Relaxed structures: IrCo4Pt

Films of IrCo4Pt were cut with (10-10) or (11-20) faces. Each has the bulk's composition, and bare surfaces. The in-plane lattice was held at the bulk's, and all atoms relaxed.

The (10-10) surface of IrCo4Pt (P-3m1), 11.3 Å film, spin-polarized, relaxed in PBEsol:
30
Lattice="2.6054 0 0 0 12.3804 0 0 0 23.5297" pbc="T T F"
Co 0 8.256 6.807
Co 0 2.096 6.856
Pt 1.303 12.3 7.122
Ir 1.303 6.166 7.244
Co 0 4.072 8.059
Co 0 10.207 8.079
Co 1.303 2.16 8.845
Co 1.303 8.296 8.815
Ir 0 6.174 9.506
Pt 0 12.369 9.473
Co 1.303 4.052 10.269
Co 1.303 10.199 10.263
Co 0 8.311 11.04
Co 0 2.174 11.056
Pt 1.303 0 11.765
Ir 1.303 6.19 11.765
Co 0 4.07 12.49
Co 0 10.206 12.473
Co 1.303 2.181 13.267
Co 1.303 8.328 13.26
Ir 0 6.207 14.024
Pt 0 0.012 14.056
Co 1.303 4.085 14.715
Co 1.303 10.221 14.684
Co 0 2.174 15.451
Co 0 8.309 15.47
Ir 1.303 6.214 16.286
Pt 1.303 0.081 16.408
Co 0 4.125 16.723
Co 0 10.285 16.674

The (10-10) surface of IrCo4Pt (P-3m1), 11.3 Å film, spin-polarized, relaxed in r2SCAN:
30
Lattice="2.6278 0 0 0 12.4822 0 0 0 23.5297" pbc="T T F"
Co 0 8.319 6.743
Co 0 2.049 6.855
Pt 1.314 12.346 7.064
Ir 1.314 6.219 7.22
Co 0 4.107 8.035
Co 0 10.282 8.068
Co 1.314 8.359 8.78
Co 1.314 2.18 8.855
Pt 0 12.475 9.444
Ir 0 6.231 9.481
Co 1.314 4.099 10.255
Co 1.314 10.304 10.263
Co 0 8.38 11.031
Co 0 2.195 11.057
Pt 1.314 0 11.765
Ir 1.314 6.241 11.765
Co 0 4.103 12.498
Co 0 10.288 12.473
Co 1.314 2.178 13.267
Co 1.314 8.383 13.274
Ir 0 6.251 14.048
Pt 0 0.007 14.086
Co 1.314 4.124 14.749
Co 1.314 10.303 14.674
Co 0 2.2 15.462
Co 0 8.375 15.495
Ir 1.314 6.263 16.309
Pt 1.314 0.137 16.466
Co 0 10.434 16.675
Co 0 4.163 16.787

The (11-20) surface of IrCo4Pt (P-3m1), 7.8 Å film, spin-polarized, relaxed in PBEsol:
36
Lattice="12.3804 0 0 0 4.5127 0 0 0 19.5135" pbc="T T F"
Pt 0 2.256 6.408
Ir 6.19 2.256 6.557
Co 10.215 0.747 6.771
Co 4.071 0.763 6.775
Co 8.309 3.749 6.775
Co 2.165 3.766 6.771
Pt 0 0 7.695
Ir 6.19 0 7.769
Co 2.138 1.503 7.792
Co 8.297 1.484 7.803
Co 4.083 3.029 7.803
Co 10.243 3.01 7.792
Co 10.217 0.737 9.145
Co 4.05 0.769 9.148
Pt 0 2.256 9.084
Ir 6.19 2.256 9.088
Co 8.33 3.744 9.148
Co 2.163 3.776 9.145
Pt 0 0 10.429
Ir 6.19 0 10.425
Co 2.163 1.519 10.369
Co 8.33 1.488 10.365
Co 4.05 3.025 10.365
Co 10.217 2.994 10.369
Co 4.083 0.772 11.711
Co 10.243 0.753 11.721
Ir 6.19 2.256 11.745
Co 8.297 3.74 11.711
Co 2.138 3.759 11.721
Pt 0 2.256 11.819
Co 2.165 1.51 12.743
Co 8.309 1.493 12.739
Co 4.071 3.02 12.739
Co 10.215 3.003 12.743
Ir 6.19 0 12.957
Pt 0 0 13.105

The (11-20) surface of IrCo4Pt (P-3m1), 7.8 Å film, spin-polarized, relaxed in r2SCAN:
36
Lattice="12.4822 0 0 0 4.5514 0 0 0 19.5135" pbc="T T F"
Pt 0 2.276 6.357
Ir 6.241 2.276 6.543
Co 4.097 0.8 6.79
Co 10.306 0.777 6.779
Co 2.176 3.774 6.779
Co 8.385 3.751 6.79
Pt 0 0 7.67
Ir 6.241 0 7.747
Co 2.132 1.525 7.763
Co 8.358 1.511 7.802
Co 4.124 3.04 7.802
Co 10.35 3.026 7.763
Pt 0 2.276 9.081
Ir 6.241 2.276 9.084
Co 10.308 0.723 9.185
Co 4.091 0.772 9.159
Co 2.174 3.828 9.185
Co 8.392 3.779 9.159
Co 2.174 1.553 10.328
Co 10.308 2.999 10.328
Pt 0 0 10.432
Ir 6.241 0 10.429
Co 8.392 1.503 10.355
Co 4.091 3.048 10.355
Co 4.124 0.764 11.711
Co 8.358 3.787 11.711
Co 10.35 0.75 11.751
Pt 0 2.276 11.843
Ir 6.241 2.276 11.767
Co 2.132 3.801 11.751
Co 2.176 1.499 12.734
Co 8.385 1.476 12.723
Co 4.097 3.076 12.723
Co 10.306 3.053 12.734
Ir 6.241 0 12.971
Pt 0 0 13.156
